Crystal record: HfPdAl2 (P4/mmm)

HfPdAl2 was built from HfPdGa2 (P4/mmm) by replacing Ga by Al.

r2SCAN: meta-GGA DFT (our DFT code), gave the structure
HSE06: hybrid DFT (our DFT code), relaxed for itself

Computing times, on virtual CPUs of a shared AMD EPYC server
Method | k-points | One run
r2SCAN (our DFT code) | 9×9×9 | 30 s on 1 CPU
SCAN (GPAW) | 9×9×9 | not given
HSE06 (our DFT code) | 7×7×7 | 28 s on 2 CPUs
HISS (our DFT code) | 7×7×7 | 32 s on 2 CPUs
PBEsol+DMFT (w2dynamics) | 14×14×14 | not given
One run is the wall time to compute the 4-atom cell from scratch, at fixed geometry with those k-points, plus any analysis of its bands, orbitals and charges, which differs between methods. DMFT's k-points and times are for primitive cells, which can have fewer atoms, and one run covers its bands and all the iterations of its loop.

The plasma energy is the unscreened one, from the bands' slopes on the Fermi surface, which was sampled on a fine grid of its own, and not on the k-mesh. It is not the plasmon's energy, which is shifted by transitions between bands. Among metals that have been measured, Drude fits to optical data mostly come within 10% of such values for simple and noble metals. They are up to about 40% lower for transition metals and their compounds, and lower still for strongly correlated ones. The mean over directions is a root mean square. Spin-orbit coupling can matter with Hf: in tests on metals with 5d elements, it lowered the plasma energy by 5% typically and 17% at most. The resistivity is only the part that phonons cause in a perfect, ordered crystal, by the Boltzmann equation with harmonic phonons and no thermal expansion. In tests, half of 74 compounds measured 1.1 to 2 times r2SCAN's value, or 1.2 to 2.1 times PBEsol's, in part from their defects. A quarter measured more, carbides often several times as much, and a few about a third less than was computed. Spin-orbit coupling is left out, and can matter with Hf: in tests with Ta, W, Re, Ir and Pt, leaving it out put the resistivity 4 to 36% low. The mean over directions is the inverse of the mean conductivity, and is near a polycrystal's value. HSE06 tends to make a metal's bands too wide and its moments too large, so a GGA is often nearer to measurement.

The crystal is tetragonal (P4/mmm). Its primitive cell in fractional coordinates:
a, b, c = 4.061, 4.061, 4 Å; α, β, γ = 90°, 90°, 90°
Al 0 0.5 0.5
Al 0.5 0 0.5
Pd 0.5 0.5 0
Hf 0 0 0

Formation energy (eV/atom): r2SCAN gives −0.614, HSE06 gives −0.673
Volume per atom (Å³): r2SCAN gives 16.49, HSE06 gives 16.59
Resistivity from phonons at 300 K (mean over directions), in μΩ cm: r2SCAN gives 12.7
Drude plasma energy (mean over directions), in eV: r2SCAN gives 5.40

It has no band gap in r2SCAN. It has none in HSE06 or HISS either. Dynamical mean-field theory (PBEsol+DMFT in w2dynamics; U = 5.1 eV and J = 0.7 eV on Pd d) describes the paramagnet at 600 K. Such results depend on U and J. The paramagnet is a Fermi liquid. It has a mass enhancement of 1.0 and no large unscreened d moment.

At 0 K, r2SCAN finds no imaginary vibration in a supercell of 108 atoms, though the machine-learned potential SevenNet-0 finds a vibration that is very soft or unstable.